Computed properties of Ca5LaN4 (C2/m)

The starting structure is a calculated one from the Alexandria database (agm006069040).

We optimised the atoms and lattice with plane-wave r2SCAN in our DFT code, keeping the symmetry. We then ran the hybrid HSE06 (our DFT code) on the result. For comparison we relaxed it with PBEsol (our DFT code).

Computing times, on virtual CPUs of a shared AMD EPYC server
Method | k-points | One run
r2SCAN (our DFT code) | 9×5×9 | 3 min on 1 CPU
r2SCAN (VASP) | 9×5×9 | not given
PBEsol (our DFT code) | 9×5×9 | 1.9 min on 1 CPU
r2SCAN+SOC (our DFT code) | 9×5×9 | 3.4 min on 4 CPUs
OFR2 (VASP) | 9×5×9 | not given
HSE06 (our DFT code) | 9×5×9 | 2.9 min on 12 CPUs
One run is the wall time to compute the 10-atom cell from scratch, at fixed geometry with those k-points, plus any analysis of its bands, orbitals and charges, which differs between methods.

HSE06 tends to make a metal's bands too wide and its moments too large, so a GGA is often nearer to measurement. The density of states is a broadened average over interpolated bands, and can be 20% or more from the value at the Fermi level itself.

The crystal is monoclinic (C2/m). Its primitive cell in JSON:
{"lattice_angstrom": [[0.0, 3.6344, 0.0], [-1.5429, 0.0, 7.2325], [7.8055, -1.8172, 0.0146]], "species": ["N", "N", "N", "N", "Ca", "Ca", "Ca", "Ca", "Ca", "La"], "fractional": [[0.1702, 0.5952, 0.3404], [0.8298, 0.4048, 0.6596], [0.497, 0.755, 0.994], [0.503, 0.245, 0.006], [0.0, 0.0, 0.0], [0.3302, 0.6272, 0.6604], [0.6698, 0.3728, 0.3396], [0.3462, 0.2085, 0.6925], [0.6538, 0.7915, 0.3075], [0.0, 0.5, 0.0]]}

Property | Method and value
Formation energy (eV/atom) | r2SCAN gives −0.976, PBEsol gives −0.906
Volume per atom (Å³) | r2SCAN gives 20.53, PBEsol gives 19.97
Bulk modulus (GPa) | PBEsol gives 60
Density of states at E_F (states/eV per atom) | r2SCAN gives 0.21, HSE06 gives 0.13, PBEsol gives 0.24
Shear modulus (GPa) | PBEsol gives 36
Debye temperature from elasticity (K) | PBEsol gives 401

It has no band gap in r2SCAN. It has none in HSE06 either.

At 0 K, PBEsol finds no imaginary vibration at the zone centre.